VTaC2 (P2/m)

This crystal was built from TiTaC2 (P2/m; itself made from TaC by substitution) by replacing Ti by V.

Method
The geometry is from PBE (Quantum ESPRESSO, 50 Ry cutoff) under symmetry constraints. Values from the machine-learned potential MACE-MPA-0 follow a separate relaxation.

Computing times, on virtual CPUs of a shared server
Method | k-points | One run
PBE (Quantum ESPRESSO) | 6×11×5 | 2.9 min on 8 CPUs
LAK (VASP) | 6×11×5 | not given
MACE-MPA-0 | n/a | under 1 s on 1 CPU
One run is the wall time to compute the 12-atom cell from scratch, at fixed geometry with those k-points, plus any analysis of its bands, orbitals and charges, which differs between methods.

The density of states is a broadened average over interpolated bands, and can be 20% or more from the value at the Fermi level itself. The formation energy's elemental references include diamond-cubic C.

Structure
The crystal is monoclinic (P2/m). Its primitive cell in extended XYZ format, in Å:
12
Lattice="5.3188 0 0.011 0 3.0641 0 0.0157 0 7.5119" pbc="T T T"
C 1.844 0 4.982
C 4.382 1.532 5.041
C 3.49 0 2.541
C 2.659 1.532 0.006
C 0.952 1.532 2.482
C 0 0 0
V 3.52 0 6.207
V 2.667 1.532 3.761
V 1.814 0 1.316
Ta 0.939 1.532 6.288
Ta 0.008 0 3.756
Ta 4.396 1.532 1.235

Properties
Property | Method and value
Formation energy (eV/atom) | PBE gives −0.548, MACE-MPA-0 gives −0.536
Volume per atom (Å³) | PBE gives 10.20, MACE-MPA-0 gives 10.21
Bulk modulus (GPa) | MACE-MPA-0 gives 304
Density of states within 0.4 eV of E_F (states/eV per atom) | PBE gives 0.47

It has no band gap in PBE, and the states at the Fermi level are mainly V d.

Stability
At 0 K, MACE-MPA-0 finds no imaginary vibration in a supercell of 48 atoms.